Relaxed structures: SiO2

In SiO2, every Si atom was replaced by Ti, Ge or Sn. Each began in the structure of SiO2, and the atoms and the lattice relaxed within its symmetry.

TiO2 (P6222), relaxed in PBEsol (CP2K):
{"group": "P6_222", "cell": {"a": 5.721, "c": 6.287}, "sites": [["O", "6j", 0.2123, 0.4246, 0.5], ["Ti", "3c", 0, 0.5, "2/3"]]}

SnO2 (P6222), unstable to distortion according to a learned potential, relaxed in PBEsol (CP2K):
{"group": "P6_222", "cell": {"a": 6.006, "c": 6.678}, "sites": [["O", "6j", 0.1933, 0.3867, 0.5], ["Sn", "3c", 0, 0.5, "2/3"]]}
